Relaxed structures: ZnCO3

One point defect at a time was put into ZnCO3: Zn-on-C antisite; Zn vacancy. The perfect cell has 40 atoms. Its lattice was held, and the atoms relaxed.

A neutral Zn-on-C antisite in ZnCO3 (R-3c), 40-atom cell, spin-polarized, relaxed in PBEsol (VASP):
{"group": "R32", "cell": {"a": 9.33, "c": 14.881}, "sites": [["C", "3a", 0, 0, 0], ["C", "9d", 0, 0.4993, 0], ["C", "9e", 0, 0.5097, 0.5], ["O", "9d", 0, 0.3612, 0], ["O", "9d", 0, 0.8616, 0], ["O", "9e", 0, 0.1892, 0.5], ["O", "9e", 0, 0.6482, 0.5], ["O", "18f", 0.0282, 0.8334, 0.3343], ["O", "18f", 0.0397, 0.1937, 0.8336], ["Zn", "3b", 0, 0, 0.5], ["Zn", "6c", 0, 0, 0.2528], ["Zn", "18f", 0.007, 0.4989, 0.7492]]}
